Cubic ScIrCoSn from first principles

The starting structure is a calculated one from the Open Quantum Materials Database.

Method
We optimised the atoms and lattice with plane-wave r2SCAN in VASP, keeping the symmetry. We then ran WC (Quantum ESPRESSO) on the result. For comparison we relaxed it with PBEsol (VASP) and the machine-learned potential PET-OMat-S.

Computing times, on virtual CPUs of a shared Intel Xeon server
Method | k-points | One run
r2SCAN (VASP) | 11×11×11 | not given
r2SCAN (GPAW) | 11×11×11 | 17 min on 6 CPUs
PBEsol (VASP) | 11×11×11 | not given
WC (Quantum ESPRESSO) | 11×11×11 | not given
v2-sregTM (VASP) | 11×11×11 | not given
r2SCAN+rVV10 (VASP) | 11×11×11 | not given
HSE06 (VASP) | 10×10×10 | not given
RPA@PBEsol (VASP) | n/a | not given
PET-OMat-S | n/a | under 1 s on 1 CPU
PBEsol+DMFT (w2dynamics) | 16×16×16 | not given
One run is the wall time to compute the 4-atom cell from scratch, at fixed geometry with those k-points, plus any analysis of its bands, orbitals and charges, which differs between methods. HSE06 (VASP) takes its exact exchange from every second k-point along each axis. The RPA's time for a cell covers about twenty starts of its program, on the primitive cell and several k-meshes, which count as one run. DMFT's k-points and times are for primitive cells, which can have fewer atoms, and one run covers its bands and all the iterations of its loop.

r2SCAN tends to overstate a metal's moments. The density of states is a broadened average over interpolated bands, and can be 20% or more from the value at the Fermi level itself. Bulk ScIrCoSn was computed with parallel spins. At its relaxed geometry under PBEsol, the lower of two antiparallel starts ends within 15 meV per magnetic atom, so the true order is left open. That test may not hold for r2SCAN, which finds much larger moments.

Structure
data_ScIrCoSn
_symmetry_space_group_name_H-M 'F-43m'
_symmetry_Int_Tables_number 216
_cell_length_a 6.36
_cell_length_b 6.36
_cell_length_c 6.36
_cell_angle_alpha 90
_cell_angle_beta 90
_cell_angle_gamma 90
loop_
_atom_site_label
_atom_site_fract_x
_atom_site_fract_y
_atom_site_fract_z
Sc1 0 0 0
Co1 0.25 0.25 0.25
Sn1 0 0 0.5
Ir1 0.25 0.25 0.75

Properties
Property | r2SCAN | PBEsol | PET-OMat-S | WC
Formation energy (eV/atom) | −0.625 | −0.570 | −0.551 | n/a
Spin moment per atom (μB) | 0.27 | 0.26 | n/a | 0.26
Volume per atom (Å³) | 16.08 | 15.58 | 16.23 | n/a
Bulk modulus (GPa) | 161 | 176 | 152 | n/a
Density of states at E_F (states/eV per atom) | 0.31 | 0.33 | n/a | 0.33
Shear modulus (GPa) | 74 | 72 | 65 | n/a

It has no band gap in r2SCAN. It has none in HSE06 either. Dynamical mean-field theory (PBEsol+DMFT in w2dynamics; U = 7.3 eV and J = 0.88 eV on Co d) describes the paramagnet at 600 K. Such results depend on U and J. The paramagnet is a metal whose quasiparticles are damped, so its mass enhancement is rough. It has a mass enhancement of 2.9 and unscreened d moments of up to 0.9 μB.

Stability
At 0 K, PBEsol finds no imaginary vibration at the zone centre. The RPA's numerical error is about 5 meV per atom in a crystal with a clear gap and 15 in one without (40 in a magnetic metal), or at times three times that, so it doesn't resolve smaller differences. Its formation energies count from magnetic elements whose own energies can be 0.1 to 0.2 eV per atom off. In RPA@PBEsol (VASP), at the r2SCAN geometry and so with some strain energy, this crystal's formation energy from the elements is −0.600 eV/atom.